Relaxed structures: W5Ag3

In W5Ag3, every W atom was replaced by Nb or Mo. Each began in the structure of W5Ag3, and the atoms and the lattice relaxed within its symmetry.

W5Ag3 (Cmm2), unstable to distortion according to a learned potential, relaxed in PBEsol:
{"group": "Cmm2", "cell": {"a": 3.139, "b": 4.412, "c": 18.5}, "sites": [["Ag", "2a", 0, 0, 0.2459], ["Ag", "2b", 0, 0.5, 0.3734], ["Ag", "2b", 0, 0.5, 0.6285], ["W", "2a", 0, 0, 0.5003], ["W", "2a", 0, 0, 0.7577], ["W", "2a", 0, 0, 0.9986], ["W", "2b", 0, 0.5, 0.1181], ["W", "2b", 0, 0.5, 0.8774]]}

Nb5Ag3 (Cmm2), relaxed in PBEsol:
{"group": "Cmm2", "cell": {"a": 3.323, "b": 4.381, "c": 18.849}, "sites": [["Ag", "2a", 0, 0, 0.251], ["Ag", "2b", 0, 0.5, 0.3738], ["Ag", "2b", 0, 0.5, 0.6242], ["Nb", "2a", 0, 0, 0.0011], ["Nb", "2a", 0, 0, 0.4983], ["Nb", "2a", 0, 0, 0.7506], ["Nb", "2b", 0, 0.5, 0.1257], ["Nb", "2b", 0, 0.5, 0.8753]]}

Mo5Ag3 (Cmm2), unstable to distortion according to a learned potential, relaxed in PBEsol:
{"group": "Cmm2", "cell": {"a": 3.148, "b": 4.351, "c": 18.442}, "sites": [["Ag", "2a", 0, 0, 0.2453], ["Ag", "2b", 0, 0.5, 0.3735], ["Ag", "2b", 0, 0.5, 0.6293], ["Mo", "2a", 0, 0, 0.501], ["Mo", "2a", 0, 0, 0.7588], ["Mo", "2a", 0, 0, 0.998], ["Mo", "2b", 0, 0.5, 0.1165], ["Mo", "2b", 0, 0.5, 0.8776]]}

Nb5Ag3 (Cmm2), held on the lattice of W5Ag3, relaxed in r2SCAN:
{"group": "Cmm2", "cell": {"a": 3.145, "b": 4.442, "c": 18.713}, "sites": [["Ag", "2a", 0, 0, 0.2516], ["Ag", "2b", 0, 0.5, 0.373], ["Ag", "2b", 0, 0.5, 0.6241], ["Nb", "2a", 0, 0, 0.0011], ["Nb", "2a", 0, 0, 0.498], ["Nb", "2a", 0, 0, 0.7504], ["Nb", "2b", 0, 0.5, 0.1263], ["Nb", "2b", 0, 0.5, 0.8755]]}

Nb5Ag3 (Cmm2), held on the lattice of W5Ag3, relaxed in PBEsol:
{"group": "Cmm2", "cell": {"a": 3.139, "b": 4.412, "c": 18.5}, "sites": [["Ag", "2a", 0, 0, 0.2515], ["Ag", "2b", 0, 0.5, 0.3732], ["Ag", "2b", 0, 0.5, 0.6241], ["Nb", "2a", 0, 0, 0.0013], ["Nb", "2a", 0, 0, 0.498], ["Nb", "2a", 0, 0, 0.7502], ["Nb", "2b", 0, 0.5, 0.1264], ["Nb", "2b", 0, 0.5, 0.8753]]}
